Relaxed structures: InGa4AlSb6

In InGa4AlSb6, every Ga atom was replaced by B, Sc or Tl. Each began in the structure of InGa4AlSb6, and the atoms and the lattice relaxed within its symmetry.

InGa4AlSb6 (Cm), relaxed in PBE (VASP):
{"group": "Cm", "cell": {"a": 14.749, "b": 4.447, "c": 12.579, "beta": 115.22}, "sites": [["Al", "2a", 0.3345, 0, 0.6718], ["Ga", "2a", 0.166, 0.5, 0.8336], ["Ga", "2a", 0.3341, 0, 0.1627], ["Ga", "2a", 0.4984, 0.5, 0.9952], ["Ga", "2a", 0.4996, 0.5, 0.5037], ["In", "2a", 0.1673, 0.5, 0.3327], ["Sb", "2a", 0.1656, 0, 0.9573], ["Sb", "2a", 0.1674, 0, 0.4705], ["Sb", "2a", 0.332, 0.5, 0.7922], ["Sb", "2a", 0.3417, 0.5, 0.2894], ["Sb", "2a", 0.495, 0, 0.1143], ["Sb", "2a", 0.4984, 0, 0.6267]]}

InSc4AlSb6 (Cm), held on the lattice of InGa4AlSb6, relaxed in PBE (VASP):
{"group": "Cm", "cell": {"a": 14.745, "b": 4.461, "c": 12.548, "beta": 115.16}, "sites": [["Al", "2a", 0.3568, 0, 0.7286], ["In", "2a", 0.2554, 0.5, 0.4521], ["Sb", "2a", 0.0213, 0.5, 0.2417], ["Sb", "2a", 0.1136, 0, 0.8723], ["Sb", "2a", 0.1531, 0, 0.5711], ["Sb", "2a", 0.2475, 0.5, 0.1676], ["Sb", "2a", 0.3831, 0.5, 0.889], ["Sb", "2a", 0.4536, 0, 0.5602], ["Sc", "2a", 0.087, 0, 0.1031], ["Sc", "2a", 0.1613, 0.5, 0.7512], ["Sc", "2a", 0.3152, 0, 0.0529], ["Sc", "2a", 0.4522, 0.5, 0.3603]]}
